Tetragonal YTaAg3Ga3 from first principles

The starting structure is that of ZrHg3 (Pm-3m), with Zr replaced by equal parts of Y and Ta and Hg replaced by equal parts of Ag and Ga in one ordered arrangement.

The geometry is from r2SCAN (VASP, 450 eV cutoff) under symmetry constraints. Values from PBEsol (GPAW) and the machine-learned potential PET-OMAD-S follow a separate relaxation.

Computing times, on virtual CPUs of a shared server
Method | k-points | One run
r2SCAN (VASP) | 9×9×5 | not given
r2SCAN (GPAW) | 9×9×5 | 2.2 min on 4 CPUs
PBEsol (GPAW) | 9×9×5 | 1.7 min on 2 CPUs
MS2 (GPAW) | 9×9×5 | 3.7 min on 2 CPUs
PET-OMAD-S | n/a | under 1 s on 1 CPU
One run is the wall time to compute the 8-atom cell from scratch, at fixed geometry with those k-points, plus any analysis of its bands, orbitals and charges, which differs between methods.

A machine-learned potential finds that this structure, once disturbed, distorts and gains at least 8 meV per atom. The density of states is a broadened average over interpolated bands, and can be 20% or more from the value at the Fermi level itself.

The crystal is tetragonal, P-4m2 (No. 115), with a = 4.339 Å, c = 7.821 Å. Its sites are Ga 2g (1/2, 0, 0.218), 1c (1/2, 1/2, 1/2); Y 1d (0, 0, 1/2); Ag 2g (0, 1/2, 0.235), 1b (1/2, 1/2, 0); Ta 1a (0, 0, 0).

At 0 K, PET-OMAD-S finds it unstable, with imaginary vibration in a supercell of 32 atoms (down to 76i cm⁻¹).

Formation energy (eV/atom): r2SCAN gives −0.093, PBEsol gives −0.143, PET-OMAD-S gives −0.143
Volume per atom (Å³): r2SCAN gives 18.40, PBEsol gives 17.88, PET-OMAD-S gives 17.78
Bulk modulus (GPa): PET-OMAD-S gives 99
Density of states at E_F (states/eV per atom): r2SCAN gives 0.44, PBEsol gives 0.52

It has no band gap in r2SCAN. With 11×11×6 k-points in place of 9×9×5, r2SCAN gives a density of states at E_F of 0.48 states/eV per atom.